Relaxed structures: Ba2UCoO6

In Ba2UCoO6, a fraction x of the Ba atoms was replaced by Pb. Every composition used one cell of 10 atoms with 2 of these sites, and the atoms and the lattice relaxed.

Ba2UCoO6 (Fm-3m), spin-polarized, relaxed in PBEsol+U (VASP):
{"group": "Fm-3m", "cell": {"a": 8.313}, "sites": [["Ba", "8c", 0.25, 0.25, 0.25], ["Co", "4b", 0, 0, 0.5], ["O", "24e", 0, 0, 0.2519], ["U", "4a", 0, 0, 0]]}

Ba2UCoO6 (Fm-3m), spin-polarized, relaxed in OFR2 (VASP) (doubtful):
{"group": "Fm-3m", "cell": {"a": 8.139}, "sites": [["Ba", "8c", 0.25, 0.25, 0.25], ["Co", "4b", 0, 0, 0.5], ["O", "24e", 0, 0, 0.2622], ["U", "4a", 0, 0, 0]]}

BaPbUCoO6 (F-43m), spin-polarized, unstable to distortion according to a learned potential, relaxed in PBEsol+U (VASP):
{"group": "F-43m", "cell": {"a": 8.241}, "sites": [["Ba", "4d", 0.25, 0.25, 0.75], ["Co", "4b", 0, 0, 0.5], ["O", "24f", 0, 0, 0.2538], ["Pb", "4c", 0.25, 0.25, 0.25], ["U", "4a", 0, 0, 0]]}

BaPbUCoO6 (F-43m), spin-polarized, unstable to distortion according to a learned potential, relaxed in r2SCAN (our DFT code):
{"group": "F-43m", "cell": {"a": 8.278}, "sites": [["Ba", "4d", 0.25, 0.25, 0.75], ["Co", "4b", 0, 0, 0.5], ["O", "24f", 0, 0, 0.2521], ["Pb", "4c", 0.25, 0.25, 0.25], ["U", "4a", 0, 0, 0]]}

BaPbUCoO6 (F-43m), spin-polarized, unstable to distortion according to a learned potential, relaxed in OFR2 (VASP) (doubtful):
{"group": "F-43m", "cell": {"a": 8.081}, "sites": [["Ba", "4c", 0.25, 0.25, 0.25], ["Co", "4b", 0, 0, 0.5], ["O", "24f", 0, 0, 0.2634], ["Pb", "4d", 0.25, 0.25, 0.75], ["U", "4a", 0, 0, 0]]}

Pb2UCoO6 (Fm-3m), spin-polarized, unstable to distortion according to a learned potential, relaxed in PBEsol+U (VASP):
{"group": "Fm-3m", "cell": {"a": 8.169}, "sites": [["Co", "4b", 0, 0, 0.5], ["O", "24e", 0, 0, 0.2557], ["Pb", "8c", 0.25, 0.25, 0.25], ["U", "4a", 0, 0, 0]]}

Pb2UCoO6 (Fm-3m), spin-polarized, unstable to distortion according to a learned potential, relaxed in r2SCAN (our DFT code):
{"group": "Fm-3m", "cell": {"a": 8.209}, "sites": [["Co", "4b", 0, 0, 0.5], ["O", "24e", 0, 0, 0.254], ["Pb", "8c", 0.25, 0.25, 0.25], ["U", "4a", 0, 0, 0]]}

Pb2UCoO6 (Fm-3m), spin-polarized, unstable to distortion according to a learned potential, relaxed in OFR2 (VASP) (doubtful):
{"group": "Fm-3m", "cell": {"a": 8.026}, "sites": [["Co", "4b", 0, 0, 0.5], ["O", "24e", 0, 0, 0.2645], ["Pb", "8c", 0.25, 0.25, 0.25], ["U", "4a", 0, 0, 0]]}
